Computed properties of Mg2ZrZn6 (P6/mmm)

This crystal was modelled from Mg2TiZn6 (P6/mmm) by replacing Ti by Zr.

How was it computed?
Structure relaxed by r2SCAN in a DFT program. Relaxed separately: the hybrid HSE06 and PBEsol.

Computing times, on virtual CPUs of a shared AMD EPYC server
Method | k-points | One run
r2SCAN | 5×5×12 | 41 s on 1 CPU
PBEsol | 5×5×12 | 20 s on 1 CPU
r2SCAN+D3(BJ)-ATM | 5×5×12 | 25 s on 1 CPU
HSE06 | 5×5×11 | 58 s on 6 CPUs
One run is the wall time to compute the 9-atom cell from scratch, at fixed geometry with those k-points, plus any analysis of its bands, orbitals and charges, which differs between methods.

The resistivity is only the part that phonons cause in a perfect, ordered crystal, by the Boltzmann equation with harmonic phonons and no thermal expansion. In tests, half of 74 compounds measured 1.1 to 2 times r2SCAN's value, or 1.2 to 2.1 times PBEsol's, in part from their defects. A quarter measured more, carbides often several times as much, and a few about a third less than was computed. The mean over directions is the inverse of the mean conductivity, and is near a polycrystal's value. HSE06 tends to make a metal's bands too wide and its moments too large, so a GGA is often nearer to measurement.

What does the calculation predict?
Formation energy (eV/atom): r2SCAN gives −0.167, HSE06 gives −0.147, PBEsol gives −0.162
Volume per atom (Å³): r2SCAN gives 16.61, HSE06 gives 17.19, PBEsol gives 16.32
Resistivity from phonons at 300 K (mean over directions), in μΩ cm: PBEsol gives 23.7
Bulk modulus (GPa): PBEsol gives 80

It has no band gap in r2SCAN, and the states at the Fermi level are mainly Zr d and Zn p. It has none in HSE06 either.

What is known of its stability?
At 0 K, r2SCAN finds an imaginary vibration in a supercell of 180 atoms, which may only come from too few k-points, though PBEsol finds no imaginary vibration in a supercell of 180 atoms.

Where are the atoms?
data_Mg2ZrZn6
_symmetry_space_group_name_H-M 'P6/mmm'
_symmetry_Int_Tables_number 191
_cell_length_a 7.623
_cell_length_b 7.623
_cell_length_c 2.971
_cell_angle_alpha 90
_cell_angle_beta 90
_cell_angle_gamma 120
loop_
_atom_site_label
_atom_site_fract_x
_atom_site_fract_y
_atom_site_fract_z
Mg1 0.3333 0.6667 0
Zr1 0 0 0
Zn1 0 0.3347 0.5